Relaxed structures: In3GaN3As

In In3GaN3As, a fraction x of the In atoms was replaced by Al. Every composition used one cell of 16 atoms with 6 of these sites, and the atoms and the lattice relaxed.

Al2InGaN3As (Amm2), relaxed in PBEsol (VASP):
{"group": "Amm2", "cell": {"a": 3.368, "b": 7.053, "c": 9.704}, "sites": [["Al", "4e", 0.5, 0.2142, 0.7361], ["As", "2b", 0.5, 0, 0.3645], ["Ga", "2a", 0, 0, 0.5298], ["In", "2a", 0, 0, 0.0025], ["N", "2b", 0.5, 0, 0.8557], ["N", "4d", 0, 0.2338, 0.6377]]}

Al3GaN3As (Amm2), relaxed in PBEsol (VASP):
{"group": "Amm2", "cell": {"a": 3.258, "b": 6.829, "c": 9.44}, "sites": [["Al", "2a", 0, 0, 0.9997], ["Al", "4e", 0.5, 0.2164, 0.7345], ["As", "2b", 0.5, 0, 0.3661], ["Ga", "2a", 0, 0, 0.5354], ["N", "2b", 0.5, 0, 0.8725], ["N", "4d", 0, 0.2427, 0.1287]]}
